Relaxed structures: HfNi2Si2

In HfNi2Si2, every Ni atom was replaced by Ti or Co. Each began in the structure of HfNi2Si2, and the atoms and the lattice relaxed within its symmetry.

HfTi2Si2 (I4/mmm), relaxed in PBE (VASP):
{"group": "I4/mmm", "cell": {"a": 3.793, "c": 11.505}, "sites": [["Hf", "2a", 0, 0, 0], ["Si", "4e", 0, 0, 0.4004], ["Ti", "4d", 0, 0.5, 0.25]]}

HfTi2Si2 (I4/mmm), held on the lattice of HfNi2Si2, relaxed in PBE (VASP):
{"group": "I4/mmm", "cell": {"a": 3.752, "c": 9.691}, "sites": [["Hf", "2a", 0, 0, 0], ["Si", "4e", 0, 0, 0.3937], ["Ti", "4d", 0, 0.5, 0.25]]}
